Relaxed structures: ScAu

In ScAu, every Au atom was replaced by Cu or Ag. Each began in the structure of ScAu, and the atoms and the lattice relaxed within its symmetry.

ScAu (Pm-3m), relaxed in PBEsol (VASP):
{"group": "Pm-3m", "cell": {"a": 3.357}, "sites": [["Au", "1a", 0, 0, 0], ["Sc", "1b", 0.5, 0.5, 0.5]]}

ScAu (Pm-3m), relaxed in LDA (Quantum ESPRESSO):
{"group": "Pm-3m", "cell": {"a": 3.319}, "sites": [["Au", "1a", 0, 0, 0], ["Sc", "1b", 0.5, 0.5, 0.5]]}

ScAu (Pm-3m), relaxed in SCAN (VASP):
{"group": "Pm-3m", "cell": {"a": 3.36}, "sites": [["Au", "1a", 0, 0, 0], ["Sc", "1b", 0.5, 0.5, 0.5]]}

ScCu (Pm-3m), relaxed in LDA (Quantum ESPRESSO):
{"group": "Pm-3m", "cell": {"a": 3.166}, "sites": [["Cu", "1a", 0, 0, 0], ["Sc", "1b", 0.5, 0.5, 0.5]]}

ScCu (Pm-3m), relaxed in SCAN (VASP):
{"group": "Pm-3m", "cell": {"a": 3.228}, "sites": [["Cu", "1a", 0, 0, 0], ["Sc", "1b", 0.5, 0.5, 0.5]]}

ScAg (Pm-3m), relaxed in LDA (Quantum ESPRESSO):
{"group": "Pm-3m", "cell": {"a": 3.338}, "sites": [["Ag", "1a", 0, 0, 0], ["Sc", "1b", 0.5, 0.5, 0.5]]}

ScAg (Pm-3m), relaxed in SCAN (VASP):
{"group": "Pm-3m", "cell": {"a": 3.398}, "sites": [["Ag", "1a", 0, 0, 0], ["Sc", "1b", 0.5, 0.5, 0.5]]}

ScCu (Pm-3m), held on the lattice of ScAu, relaxed in PBEsol (VASP):
{"group": "Pm-3m", "cell": {"a": 3.357}, "sites": [["Cu", "1a", 0, 0, 0], ["Sc", "1b", 0.5, 0.5, 0.5]]}

ScCu (Pm-3m), held on the lattice of ScAu, relaxed in LDA (Quantum ESPRESSO):
{"group": "Pm-3m", "cell": {"a": 3.319}, "sites": [["Cu", "1a", 0, 0, 0], ["Sc", "1b", 0.5, 0.5, 0.5]]}

ScCu (Pm-3m), held on the lattice of ScAu, relaxed in SCAN (VASP):
{"group": "Pm-3m", "cell": {"a": 3.36}, "sites": [["Cu", "1a", 0, 0, 0], ["Sc", "1b", 0.5, 0.5, 0.5]]}
